Relaxed structures from a DFT study of interstitial Si in PbTiO3 (P4mm)

They can include metastable forms and reference structures, such as a clean host or a free molecule. Learned potentials proposed many of the starting structures, and made any amorphous part.

A periodic cell (O36Pb12SiTi12, charge +2), relaxed in r2SCAN:
61
Lattice="7.6846 -3.8423 4.4826 3.8423 7.6846 -4.4826 -3.8423 7.6846 4.4826" pbc="T T T"
O 3.783 5.769 -2.836
Ti 1.874 9.596 -2.159
O 1.971 11.522 -1.896
Si 6.289 7.698 -1.057
O 5.7 6.153 -0.834
O 1.798 5.815 -0.617
O 1.813 1.963 -0.377
O 1.823 9.347 -0.403
Pb 7.726 3.915 -0.004
Pb 11.28 3.918 -0.043
Pb 3.889 3.965 0.03
Pb 0.071 4.059 -0.046
Pb 3.875 11.355 0.063
Pb 3.537 7.633 0.198
Pb -0.139 7.66 0.194
O 3.809 2.075 1.538
O 5.794 3.979 1.468
O 7.678 1.944 1.557
O -0.091 1.951 1.617
O 5.718 7.668 1.621
O 5.704 0.017 1.716
O 1.834 3.896 1.73
O 9.569 3.857 1.66
O 7.757 5.846 1.682
O 3.798 9.565 1.747
O 1.869 11.48 1.689
Ti 1.824 13.323 1.722
O 2.144 0.029 1.761
Ti 1.808 2.067 1.756
O -0.086 5.727 1.792
O 3.773 5.741 1.759
O -0.072 9.617 1.837
Ti 5.746 2.02 1.903
O 1.821 7.651 1.881
Ti 9.555 1.956 2.084
Ti 5.798 5.824 2.088
Ti 5.803 9.511 2.114
Ti 1.888 9.579 2.212
Ti 1.891 5.773 2.288
Ti -1.94 5.698 2.442
O 5.731 -2.145 3.682
O 1.822 1.554 3.659
O 5.796 2.174 3.664
O 5.82 5.746 3.856
O 5.799 9.578 3.88
O 1.918 5.725 4.043
O 1.902 9.652 3.971
O -1.978 5.959 4.231
Pb 4.748 0.024 4.518
Pb 0.08 7.708 4.528
Pb 3.964 3.775 4.612
Pb 7.537 7.537 4.559
Pb 3.881 7.66 4.593
O 1.978 3.702 6.044
O -0.01 5.636 6.049
O 3.86 5.749 6.145
O 3.945 1.821 6.209
O 5.698 7.668 6.24
O 5.715 3.858 6.347
Ti 1.891 5.679 6.396
Ti 5.717 5.746 6.77

A periodic cell (O36Pb12SiTi12), relaxed in r2SCAN:
61
Lattice="7.6846 -3.8423 4.4826 3.8423 7.6846 -4.4826 -3.8423 7.6846 4.4826" pbc="T T T"
O 3.837 5.761 -2.859
Ti 5.747 5.845 -2.414
O 1.975 5.947 -0.712
O 5.754 5.949 -0.638
O 1.99 9.494 -0.583
O 1.945 1.93 -0.509
Si 5.75 9.087 -0.442
Pb 3.931 3.936 -0.009
Pb 7.668 3.824 0.074
Pb 3.593 7.513 0.119
Pb 7.87 7.485 0.107
Pb 0.004 11.492 0.133
Pb -0.039 7.682 0.156
Pb 3.787 11.578 0.183
O 1.933 3.991 1.242
O 1.91 -0.079 1.363
O 3.857 1.926 1.532
O -0.016 1.955 1.55
O 9.62 3.875 1.597
O 5.755 -0.011 1.665
O 7.667 1.922 1.672
Ti 1.927 2.002 1.685
O 5.762 3.85 1.668
O -0.016 5.71 1.707
O 7.697 5.746 1.702
O 3.853 5.752 1.727
O 1.888 7.635 1.735
O 0.001 9.579 1.73
O 1.88 11.513 1.782
O 3.817 9.579 1.863
Ti 9.597 1.937 1.997
Ti 5.726 1.928 2.073
Ti 9.652 5.73 2.135
O 5.787 7.625 2.069
Ti 1.898 5.705 2.159
Ti 5.775 5.753 2.24
Ti 5.756 9.525 2.248
Ti 1.944 9.622 2.211
O 1.978 2.914 3.433
O 5.681 1.903 3.847
O 5.676 -1.852 3.895
O 1.915 5.685 3.931
O -1.898 5.621 3.958
O 5.791 5.641 4.009
O 1.943 9.587 3.972
O 5.736 9.613 4.08
Pb 7.651 0.108 4.466
Pb 0.054 7.636 4.497
Pb 7.648 11.486 4.468
Pb 3.846 7.674 4.594
Pb 3.915 3.897 4.674
O 5.756 -0.022 6.168
O 0.001 5.771 6.171
O 5.768 7.672 6.213
O 3.855 1.931 6.342
O 1.907 3.835 6.27
O 5.808 3.828 6.324
O 3.859 5.768 6.258
Ti 1.917 5.74 6.599
Ti 5.741 1.886 6.691
Ti 5.789 5.758 6.686

A periodic cell (O36Pb12SiTi12, charge +1, atomic moments summing to 0.7 μB), relaxed in r2SCAN:
61
Lattice="7.6846 -3.8423 4.4826 3.8423 7.6846 -4.4826 -3.8423 7.6846 4.4826" pbc="T T T"
O 3.841 5.761 -2.823
Ti 5.758 5.826 -2.386
O 1.93 5.912 -0.689
O 5.766 5.913 -0.612
O 1.987 9.51 -0.564
O 1.933 1.935 -0.496
Si 5.758 8.912 -0.453
Pb 11.49 3.8 0.031
Pb 3.966 3.951 -0.014
Pb 7.664 3.841 0.093
Pb 3.518 7.494 0.102
Pb 7.953 7.466 0.104
Pb -0.073 7.702 0.138
Pb 0.011 11.488 0.139
Pb 3.781 11.582 0.147
O 1.93 3.989 1.292
O 1.916 -0.029 1.523
O 3.858 1.941 1.533
O -0.008 1.951 1.573
Ti 1.924 2.048 1.587
O 9.625 3.871 1.635
O 5.751 -0.01 1.663
O 7.67 1.919 1.663
O 5.766 3.861 1.659
O -0.03 5.733 1.71
O 3.845 5.762 1.714
O 7.709 5.759 1.705
O 1.885 7.646 1.737
O -0.003 9.587 1.739
O 3.85 9.579 1.779
O 1.893 11.516 1.771
Ti 9.592 1.932 2.016
O 5.78 7.656 2.04
Ti 5.735 1.937 2.066
Ti 1.884 5.721 2.157
Ti 9.656 5.734 2.154
Ti 5.773 5.783 2.221
Ti 1.952 9.62 2.186
Ti 5.756 9.551 2.298
O 1.952 2.725 3.47
O 5.7 1.909 3.842
O 5.716 -1.872 3.893
O 1.907 5.66 3.926
O 1.962 9.592 3.942
O -1.929 5.695 3.956
O 5.788 5.663 3.987
O 5.758 9.627 4.088
Pb 7.644 0.153 4.457
Pb 0.068 7.629 4.523
Pb 3.911 3.9 4.631
Pb 3.839 7.661 4.597
O 5.77 -0.01 6.186
O 0.006 5.769 6.173
O 3.859 5.767 6.235
O 5.764 7.671 6.207
O 3.827 1.925 6.268
O 1.91 3.823 6.25
O 5.781 3.843 6.293
Ti 1.927 5.725 6.596
Ti 5.724 1.915 6.685
Ti 5.783 5.768 6.683

A periodic cell (O36Pb12SiTi12, charge +3, atomic moments summing to 0.7 μB), relaxed in r2SCAN:
61
Lattice="7.6846 -3.8423 4.4826 3.8423 7.6846 -4.4826 -3.8423 7.6846 4.4826" pbc="T T T"
O 3.876 5.729 -2.766
Ti 5.811 5.842 -2.39
Ti 1.894 9.557 -2.191
O 5.854 5.829 -0.612
O 1.99 5.862 -0.569
O 1.805 1.958 -0.44
O 1.95 9.514 -0.432
Pb 3.849 4.039 -0.092
Pb 7.813 3.988 -0.024
Pb -0.019 7.732 0.194
Pb 3.833 7.684 0.154
Pb 0.035 11.47 0.221
Pb 3.87 11.484 0.157
Pb 7.608 7.424 0.499
O 3.844 1.839 1.354
O 1.853 3.894 1.449
O 5.754 -0.008 1.542
O 5.754 3.872 1.542
O 1.912 0.012 1.569
Ti 1.712 2.024 1.586
Ti 5.96 2.006 1.58
O 7.749 1.916 1.737
O -0.083 1.962 1.681
O 9.652 3.856 1.699
O 3.824 5.718 1.684
O -0.08 5.76 1.696
O 1.926 7.672 1.746
O 0.004 9.554 1.838
O 3.872 9.563 1.764
O 1.954 11.487 1.757
O 7.671 5.633 1.911
O 5.717 7.628 1.909
Ti 9.667 1.953 2.149
Ti 1.886 5.739 2.093
Ti 5.683 5.693 2.247
Ti 1.974 9.612 2.219
Ti 5.768 9.595 2.308
Si 3.83 1.282 2.919
O 2.403 1.964 3.426
O 5.281 1.886 3.453
O 5.643 -1.809 3.912
O 1.907 5.644 3.852
O 5.672 5.639 4.011
O -1.928 5.695 4.035
O 2.054 9.619 4.026
O 5.77 9.609 4.068
Pb 0.054 7.524 4.376
Pb 7.447 0.163 4.479
Pb 7.624 11.417 4.52
Pb 3.977 7.551 4.553
Pb 3.803 3.908 4.703
O 0.013 5.734 6.081
O 5.739 -0.03 6.304
O 3.808 1.893 6.306
O 1.896 3.827 6.311
O 5.715 3.832 6.337
O 3.831 5.791 6.271
O 5.778 7.659 6.253
Ti 1.896 5.821 6.624
Ti 5.74 5.76 6.736
Ti 5.717 1.903 6.763

A periodic cell (O36Pb12SiTi12, charge +2), relaxed in r2SCAN:
61
Lattice="7.6846 -3.8423 4.4826 3.8423 7.6846 -4.4826 -3.8423 7.6846 4.4826" pbc="T T T"
O 3.93 5.834 -2.884
Ti 5.704 5.756 -2.206
O 5.807 7.679 -1.945
O 1.978 2.189 -0.843
O 1.991 5.883 -0.787
O 1.986 9.434 -0.747
O 5.609 5.52 -0.442
Pb 0.069 11.592 -0.047
Pb 3.645 11.579 0
Pb 0.135 3.761 0.107
Pb 7.227 3.783 0.084
Pb 3.728 7.549 0.087
Pb 7.677 7.539 0.071
Pb 0.082 7.635 0.072
Pb 3.683 3.802 0.193
O 9.639 3.821 1.133
O 0.017 9.619 1.522
O 0.045 5.73 1.649
O 0.13 1.817 1.676
O 7.629 1.954 1.698
O 7.652 5.655 1.699
O 5.751 7.631 1.745
O 3.797 9.596 1.699
O 1.9 11.518 1.653
O 5.731 0.027 1.792
O 3.768 1.872 1.813
O 5.652 3.799 1.82
O 1.866 7.659 1.768
Ti 5.694 9.503 1.837
Ti 9.634 1.961 1.936
O 1.887 3.851 1.866
O 3.776 5.772 1.851
Ti 9.654 5.676 1.977
Ti 1.868 9.614 2.101
Ti 5.729 5.725 2.216
Ti 5.735 1.914 2.284
Ti 1.892 5.73 2.321
Ti 1.906 1.856 2.457
O -1.899 5.495 3.68
O 5.755 -2.174 3.787
O 5.761 9.839 3.757
Si 6.182 11.507 3.834
O 1.766 9.667 3.88
O 5.779 1.901 4.04
O 5.754 5.762 3.974
O 1.831 5.737 4.129
O 1.874 2.115 4.261
Pb -2.876 7.711 4.408
Pb 0.099 7.804 4.52
Pb 3.85 7.755 4.52
Pb 3.892 3.842 4.606
O 5.797 7.801 5.931
O 5.825 -0.154 6.022
O 3.831 5.876 6.036
O 3.857 1.795 6.074
O 5.729 3.838 6.248
O -0.053 5.77 6.154
Ti 5.773 1.834 6.397
Ti 1.86 5.844 6.394
Ti 5.784 5.839 6.366
O 2.102 3.847 6.526

A periodic cell (O69Pb23SiTi23, charge +2), relaxed in r2SCAN:
116
Lattice="-11.5269 3.8423 0 0 -11.5269 4.4826 -3.8423 7.6846 8.9651" pbc="T T T"
Pb -11.424 3.785 0.132
O -3.884 -1.995 1.653
O -1.945 -0.064 1.718
O -11.444 1.864 1.723
O -5.728 -0.003 1.82
O -7.68 1.879 1.782
O -3.859 1.893 1.763
O -9.593 3.82 1.75
Ti -1.902 -1.988 1.989
Ti -5.788 -1.943 2.203
Ti -1.92 1.904 2.186
Ti -9.61 -1.937 2.348
Ti -5.774 1.925 2.31
Ti -9.605 1.861 2.351
O -9.549 -0.015 2.492
O -1.944 -5.58 3.736
O -1.947 -2.181 3.73
O -9.61 -5.834 3.933
O -5.738 -5.815 3.924
O -1.925 1.919 3.948
O -5.788 -2 3.955
O -9.606 5.714 3.978
O -9.591 -2.165 4.106
O -5.786 1.931 4.093
O -9.586 2.116 4.108
Pb -3.821 -0.137 4.492
Pb -11.517 3.815 4.506
Pb -11.54 -3.911 4.646
Pb -3.853 -3.939 4.602
Pb -11.599 -0.073 4.558
Pb -7.769 -0.11 4.551
Pb -7.796 3.864 4.571
Pb -3.773 3.86 4.608
Pb -7.704 -7.731 4.669
Pb -3.879 -7.717 4.662
Pb -7.674 -3.943 4.663
O -1.922 -0.095 5.966
O -3.845 1.827 6.026
O -9.587 -0.036 6.131
O -11.549 1.882 6.137
O -7.67 1.934 6.142
O -11.526 5.754 6.078
O -1.936 -7.707 6.234
O -11.544 -5.811 6.231
O -1.943 -3.887 6.227
O -11.556 -1.963 6.213
O -7.675 -1.995 6.195
O -3.854 -1.952 6.15
O -5.774 -0.052 6.242
O -9.616 3.855 6.199
O -7.683 5.759 6.162
O -5.752 -7.719 6.34
O -7.663 -5.807 6.31
O -3.851 -5.81 6.29
O -9.623 -3.912 6.251
O -5.756 -3.917 6.296
O -13.493 7.685 6.268
Ti -5.78 1.792 6.383
Ti -13.451 5.667 6.407
Ti -5.776 5.898 6.408
Ti -9.642 1.899 6.519
O -5.605 3.846 6.543
Ti -9.614 -1.958 6.584
Ti -5.767 -1.994 6.647
Ti -1.932 -1.954 6.591
Ti -9.629 5.78 6.553
Ti -9.604 -5.806 6.692
Ti -1.928 -5.789 6.719
Ti -5.76 -5.798 6.799
O -13.469 5.456 8.161
O -13.433 9.894 8.21
O -9.631 1.886 8.297
O -13.471 2.017 8.347
O -5.716 2.139 8.264
Si -5.317 3.839 8.334
O -5.723 5.542 8.28
O -9.668 5.793 8.336
O -9.578 -1.925 8.356
O -5.772 -1.949 8.405
O -13.435 -1.963 8.484
O -5.772 -5.792 8.589
Pb -14.339 7.661 8.871
Pb -7.74 -3.728 9.024
Pb -3.815 -3.716 9.017
Pb -7.716 0.033 9.024
Pb -11.472 0.081 9.013
Pb -8.141 3.839 8.972
Pb -11.484 -3.802 9.051
Pb -3.786 0.048 9.06
Pb -11.657 3.881 9.064
Pb -11.29 7.693 9.055
Pb -7.686 7.703 9.128
O -5.731 3.836 10.079
O -13.448 0.078 10.503
O -3.844 -5.673 10.558
O -9.609 -3.813 10.636
O -11.499 -1.881 10.598
O -7.68 -1.876 10.611
O -9.575 0.019 10.606
O -5.773 0.074 10.627
O -7.709 2.002 10.587
O -5.792 -3.785 10.729
O -3.856 -1.892 10.68
O -11.526 1.893 10.681
O -3.752 1.967 10.672
O -13.433 3.832 10.688
O -9.69 3.837 10.678
O -11.569 5.811 10.67
Ti -13.429 -1.811 10.934
Ti -5.749 1.964 10.955
Ti -9.591 -1.883 11.086
Ti -5.765 -1.838 11.119
Ti -13.438 1.932 11.133
Ti -9.617 1.9 11.136
O -9.576 -1.882 12.85
O -5.823 -1.853 12.873

A periodic cell (O69Pb23SiTi23, charge +4), relaxed in r2SCAN:
116
Lattice="-11.5269 3.8423 0 0 -11.5269 4.4826 -3.8423 7.6846 8.9651" pbc="T T T"
O -5.805 0.02 1.634
O -3.843 -1.831 1.678
O -9.673 0.014 1.677
O -3.827 1.845 1.681
O -7.699 1.996 1.681
O -1.683 0.002 1.774
O -11.528 2.157 1.788
Si -11.524 3.841 1.778
O -9.838 3.839 1.781
Ti -9.623 -1.936 2.11
Ti -5.803 -1.901 2.118
Ti -5.764 1.916 2.131
Ti -2.037 -2.016 2.159
Ti -9.505 1.812 2.163
Ti -2.024 2.018 2.173
O -9.587 -5.764 3.844
O -5.766 -5.798 3.871
O -1.878 -5.798 3.871
O -9.643 -1.968 3.872
O -2.006 -1.99 3.908
O -5.797 -1.934 3.878
O -9.535 1.848 3.913
O -5.764 1.902 3.885
O -2.002 1.972 3.92
O -9.539 5.83 3.923
Pb -7.611 -7.675 4.482
Pb -3.848 -7.65 4.535
Pb -11.518 -3.777 4.493
Pb -3.856 -3.854 4.602
Pb -7.643 -3.818 4.557
Pb -11.53 -0.002 4.584
Pb -7.672 -0.028 4.606
Pb -3.873 -0.031 4.596
Pb -7.691 3.805 4.567
Pb -3.858 3.829 4.58
Pb -11.539 3.824 4.754
O -5.72 -7.707 6.136
O -11.523 -1.923 6.148
O -9.62 3.839 6.146
O -11.535 5.736 6.145
O -1.851 -7.705 6.18
O -7.684 -5.857 6.183
O -3.818 -5.795 6.181
O -9.665 -3.868 6.18
O -5.779 -3.883 6.189
O -1.919 -3.852 6.191
O -7.7 -1.969 6.186
O -3.861 -1.948 6.203
O -9.608 -0.007 6.199
O -5.777 -0.028 6.206
O -11.531 1.934 6.162
O -7.683 1.919 6.188
O -3.855 1.907 6.177
O -13.445 3.826 6.159
O -5.765 3.818 6.161
O -7.696 5.767 6.16
O -13.445 7.671 6.16
O -11.522 -6.002 6.277
Ti -5.727 -5.795 6.642
Ti -1.898 -5.751 6.637
Ti -9.615 -1.907 6.634
Ti -1.946 -1.945 6.636
Ti -9.588 1.908 6.618
Ti -5.767 1.897 6.629
Ti -5.816 5.701 6.586
Ti -13.478 5.764 6.599
Ti -9.604 5.787 6.587
Ti -9.492 -5.668 6.655
Ti -5.779 -1.946 6.66
O -5.763 5.767 8.347
O -13.438 9.613 8.341
O -5.74 -5.781 8.4
O -5.757 -1.954 8.421
O -13.438 -1.913 8.396
O -9.617 -1.925 8.391
O -13.464 1.898 8.397
O -9.58 1.936 8.381
O -5.736 1.951 8.392
O -13.489 5.791 8.363
O -9.598 5.81 8.356
Pb -3.833 -3.845 8.94
Pb -11.518 -3.848 9.038
Pb -11.498 0.008 9.033
Pb -7.699 0.025 9.027
Pb -3.838 0.006 9.019
Pb -7.716 3.827 9.012
Pb -3.848 3.79 8.955
Pb -11.508 3.861 9.018
Pb -11.519 7.663 8.998
Pb -7.758 7.687 8.958
Pb -7.683 -3.833 9.052
O -11.513 -1.901 10.623
O -7.695 -1.931 10.628
O -9.583 0.015 10.631
O -5.762 0.017 10.617
O -11.499 1.931 10.612
O -3.842 1.913 10.6
O -7.663 1.962 10.631
O -13.448 3.854 10.604
O -9.597 3.876 10.624
O -5.7 3.868 10.642
O -11.55 5.789 10.623
O -3.84 -5.724 10.713
O -9.619 -3.835 10.651
O -5.699 -3.849 10.708
O -3.836 -1.967 10.697
O -13.496 0.002 10.697
Ti -5.811 -1.862 11.044
Ti -13.382 1.972 11.049
Ti -13.394 -1.966 11.063
Ti -9.604 -1.908 11.074
Ti -9.579 1.938 11.07
Ti -5.747 1.919 11.075
Pb -3.856 -3.822 12.4
O -9.604 -1.91 12.843
O -5.754 -1.922 12.805

A periodic cell (O36Pb12SiTi12, charge +2), relaxed in r2SCAN:
61
Lattice="7.6846 -3.8423 4.4826 3.8423 7.6846 -4.4826 -3.8423 7.6846 4.4826" pbc="T T T"
Pb 3.814 7.589 -4.343
O 3.857 5.711 -2.689
Ti 5.768 5.729 -2.273
Ti 1.952 5.747 -2.184
O 1.906 9.599 -0.555
O 5.795 5.73 -0.49
O 1.987 5.798 -0.42
O 2.013 1.876 -0.295
Pb 7.682 7.307 0.009
Pb 3.879 3.874 0.06
Pb 3.787 7.725 0.135
Pb 3.808 11.57 0.104
Pb 7.743 3.788 0.162
Pb -0.02 11.479 0.192
O -0.115 5.753 1.448
O 3.884 1.91 1.537
O 1.902 3.825 1.569
O 5.808 -0.058 1.689
O 1.925 -0.043 1.739
O 0.025 1.915 1.743
O 5.759 3.818 1.664
O 7.716 5.667 1.675
O 1.896 7.716 1.658
O 5.838 7.704 1.654
O 9.65 3.788 1.77
O 3.831 5.765 1.809
O 0.014 9.627 1.814
O 3.875 9.557 1.771
O 1.959 11.501 1.774
Ti 1.958 1.882 1.861
O 7.689 1.929 1.883
Ti 1.789 5.756 1.879
Ti 5.724 1.897 1.957
Ti 5.792 5.787 2.045
Ti 5.745 9.629 2.116
Ti 9.632 5.754 2.168
Ti 1.899 9.603 2.223
Ti -1.941 9.568 2.407
O 1.499 5.682 3.628
O 2.389 1.96 3.748
O 5.307 1.942 3.8
O 5.958 5.808 3.808
O -1.863 5.703 3.87
O 5.906 9.611 3.865
O 1.969 9.554 4.012
O 5.659 -2.021 4.058
Si 3.837 2.527 4.325
Pb 3.714 5.041 4.357
Pb 7.61 -0.085 4.521
Pb 0.052 7.53 4.527
Pb 7.596 3.999 4.568
Pb 3.946 7.964 4.562
O 3.853 1.991 5.904
O 5.717 -0.018 6.177
O 1.923 3.875 6.177
O -0.001 5.751 6.234
O 5.797 3.889 6.293
O 5.745 7.661 6.302
Ti 5.788 1.928 6.596
Ti 1.934 5.711 6.77
O 3.869 5.744 6.826

A periodic cell (O36Pb12SiTi12, charge +2), relaxed in r2SCAN:
61
Lattice="7.6846 -3.8423 4.4826 3.8423 7.6846 -4.4826 -3.8423 7.6846 4.4826" pbc="T T T"
O 3.793 5.774 -2.696
Ti 5.737 5.766 -2.308
Ti 1.905 5.792 -2.209
O 1.905 1.753 -0.556
O 5.786 5.754 -0.551
O 1.969 9.678 -0.584
O 1.817 5.693 -0.363
Pb 7.592 7.667 0.024
Pb 3.903 7.879 -0.02
Pb 3.988 3.777 0.054
Pb 7.702 3.855 0.113
Pb -0.042 11.563 0.121
Si 1.373 5.271 1.198
O 1.732 3.712 1.372
O -0.175 5.662 1.377
O 1.887 -0.038 1.644
O -0.091 1.831 1.567
O 3.789 1.955 1.637
O 3.832 9.668 1.645
O 5.781 3.844 1.721
O 3.953 5.72 1.74
O 7.683 5.746 1.688
O 5.725 7.706 1.674
O 1.939 7.852 1.71
O -0.01 9.641 1.706
O 1.892 11.583 1.654
O 5.744 0.038 1.808
O 9.55 3.797 1.811
O 7.691 1.91 1.855
Ti 1.845 1.861 1.971
Ti 9.586 5.766 2.14
Ti 5.674 1.936 2.177
Ti 5.835 5.783 2.163
Ti 5.7 9.596 2.172
Ti 1.91 9.728 2.155
Ti 2.652 6.513 2.746
O 1.801 1.925 3.745
O 5.66 -2.009 3.813
O -1.928 5.746 3.766
O 5.57 1.952 3.928
O 5.819 5.801 3.934
O 5.721 9.595 3.945
O 1.92 9.694 3.921
Pb 7.288 -0.368 4.198
O 1.952 5.825 4.274
Pb -0.039 3.884 4.482
Pb 7.552 4.009 4.518
Pb -0.065 7.656 4.545
Pb 7.625 11.422 4.523
Pb 3.783 3.792 4.554
Pb 3.948 7.822 4.881
O 5.68 -0.051 6.068
O 3.76 1.924 6.136
O 5.742 3.839 6.102
O -0.063 5.769 6.14
O 1.909 3.813 6.156
O 3.85 5.806 6.29
O 5.769 7.72 6.309
Ti 5.652 1.873 6.488
Ti 1.842 5.701 6.465
Ti 5.748 5.704 6.659

A periodic cell (O36Pb12SiTi12, charge +4), relaxed in HSE06:
61
Lattice="7.6846 -3.8423 4.4826 3.8423 7.6846 -4.4826 -3.8423 7.6846 4.4826" pbc="T T T"
O 3.842 6.006 -2.644
Si 3.847 7.686 -2.615
Ti 5.866 5.66 -2.294
O 1.919 1.923 -0.633
O 5.866 5.637 -0.572
O 1.831 5.657 -0.549
O 1.829 9.703 -0.537
Pb -0.012 11.538 0.036
Pb 0.014 3.844 0.085
Pb 7.649 3.826 0.069
Pb 3.861 3.852 0.119
Pb 0.005 7.674 0.132
Pb 7.676 7.691 0.113
Pb 3.854 11.518 0.093
Pb 3.827 7.641 0.307
O 5.799 0.045 1.638
O 3.828 9.611 1.638
O 3.823 1.85 1.747
O 7.702 1.982 1.727
O 5.72 3.815 1.717
O 3.824 5.748 1.7
O 7.696 5.688 1.736
O 0.01 5.783 1.712
O 5.741 7.644 1.666
O 1.951 7.682 1.693
O 0.006 9.58 1.685
O 1.87 11.551 1.694
O 1.859 3.818 1.784
O 9.847 3.844 1.848
O 1.684 0.003 1.851
O 0.001 1.682 1.865
Ti 1.895 9.613 2.124
Ti 5.736 9.569 2.083
Ti 9.499 1.826 2.215
Ti 5.77 1.922 2.189
Ti 5.76 5.715 2.168
Ti 1.898 5.765 2.182
Ti 9.495 5.853 2.228
Ti 2.027 2.017 2.252
O 5.786 -1.898 3.818
O 5.775 9.626 3.806
O 5.785 1.876 3.912
O -1.926 5.773 3.865
O 1.922 5.812 3.911
O 5.775 5.769 3.891
O 1.932 9.622 3.853
O 2.018 1.984 3.977
Pb 3.872 3.873 4.519
Pb 0.019 7.726 4.52
Pb 3.821 7.696 4.552
O 5.813 -0.035 6.205
O 3.854 1.932 6.234
O 1.992 3.869 6.23
O -0.019 5.835 6.166
O 3.86 5.752 6.221
O 5.828 7.723 6.173
O 5.689 3.844 6.251
Ti 5.82 1.891 6.629
Ti 5.824 5.812 6.611
Ti 1.9 5.856 6.579
Pb 3.807 3.865 7.963

A periodic cell (O36Pb12SiTi12, charge +2), relaxed in HSE06:
61
Lattice="7.6846 -3.8423 4.4826 3.8423 7.6846 -4.4826 -3.8423 7.6846 4.4826" pbc="T T T"
O 3.94 5.828 -2.893
Ti 5.702 5.764 -2.204
O 5.809 7.68 -1.952
O 1.971 2.178 -0.867
O 1.992 5.898 -0.839
O 1.98 9.42 -0.793
O 5.605 5.512 -0.481
Pb 0.079 11.588 -0.01
Pb 3.656 11.581 0.036
Pb 7.235 3.789 0.106
Pb 7.676 7.548 0.1
Pb 0.084 7.638 0.108
Pb 3.72 7.553 0.115
Pb 0.143 3.758 0.151
Pb 3.683 3.799 0.236
O 9.64 3.822 1.115
O 0.016 9.621 1.53
O 1.908 11.511 1.643
O 0.137 1.822 1.682
O 7.624 1.95 1.688
O 0.042 5.729 1.651
O 7.642 5.661 1.689
O 5.748 7.64 1.749
O 3.804 9.59 1.691
O 5.732 0.02 1.806
O 3.766 1.874 1.823
O 5.658 3.801 1.811
O 3.778 5.77 1.847
O 1.869 7.661 1.757
Ti 5.689 9.495 1.849
Ti 9.638 1.961 1.927
O 1.889 3.86 1.874
Ti 9.654 5.678 1.973
Ti 1.871 9.614 2.113
Ti 5.731 5.729 2.227
Ti 5.74 1.915 2.284
Ti 1.894 5.732 2.326
Ti 1.904 1.839 2.471
O -1.896 5.501 3.653
O 5.76 9.842 3.733
O 5.756 -2.176 3.766
Si 6.174 11.505 3.821
O 5.757 5.76 3.946
O 1.778 9.667 3.851
O 5.785 1.905 4.004
O 1.833 5.745 4.096
O 1.873 2.097 4.246
Pb -2.894 7.71 4.411
Pb 3.844 7.756 4.548
Pb 3.889 3.833 4.635
Pb 0.078 7.8 4.558
O 5.797 7.8 5.931
O 5.825 -0.154 6.019
O 3.827 5.874 6.034
O 3.86 1.799 6.067
O -0.046 5.778 6.144
O 5.726 3.839 6.236
Ti 5.774 1.834 6.412
Ti 5.786 5.839 6.386
Ti 1.865 5.855 6.413
O 2.081 3.85 6.516

A periodic cell (O36Pb12SiTi12, charge +3, net moment 1 μB), relaxed in HSE06:
61
Lattice="7.6846 -3.8423 4.4826 3.8423 7.6846 -4.4826 -3.8423 7.6846 4.4826" pbc="T T T"
Si 3.841 7.677 -2.799
O 3.845 5.978 -2.559
Ti 5.852 5.675 -2.213
O 1.875 1.878 -0.699
O 1.834 5.607 -0.487
O 5.869 5.609 -0.491
O 1.82 9.72 -0.482
Pb 0.021 3.808 0.122
Pb 7.675 3.807 0.11
Pb 0.006 7.687 0.122
Pb 7.71 7.668 0.117
Pb -0.012 11.574 0.061
Pb 3.83 11.551 0.103
Pb 3.857 3.822 0.177
Pb 3.817 7.645 0.305
O 5.79 0.046 1.61
O 7.72 1.966 1.742
O 5.735 3.802 1.744
O 3.822 5.734 1.744
O 7.72 5.675 1.744
O 0.007 5.754 1.694
O 5.76 7.648 1.673
O 1.922 7.686 1.726
O 0.007 9.615 1.672
O 3.82 9.616 1.662
O 1.873 11.579 1.717
O 3.809 1.844 1.79
O 1.85 3.795 1.828
O 1.693 -0.005 1.934
O -0.004 1.69 1.933
O 9.827 3.831 1.938
Ti 5.754 9.6 2.005
Ti 1.891 9.626 2.131
Ti 5.778 1.902 2.194
Ti 5.771 5.73 2.162
Ti 1.885 5.77 2.187
Ti 9.521 1.824 2.279
Ti 2.003 1.99 2.322
Ti 9.515 5.839 2.286
O 5.857 9.705 3.731
O 5.848 -1.956 3.751
O -1.978 5.858 3.795
O 5.823 1.823 3.912
O 1.867 5.843 3.913
O 5.818 5.807 3.882
O 1.908 9.652 3.861
O 1.979 1.952 4.041
Pb 3.876 3.884 4.513
Pb -0.009 7.725 4.549
Pb 3.826 7.707 4.533
O 3.87 1.893 6.087
O 1.91 3.887 6.066
O 5.776 3.852 6.09
O 3.866 5.824 6.054
O 5.814 -0.051 6.219
O -0.039 5.86 6.185
O 5.837 7.738 6.166
Ti 1.918 5.829 6.513
Ti 5.808 5.799 6.544
Ti 5.802 1.916 6.557
Pb 3.814 3.86 8.043
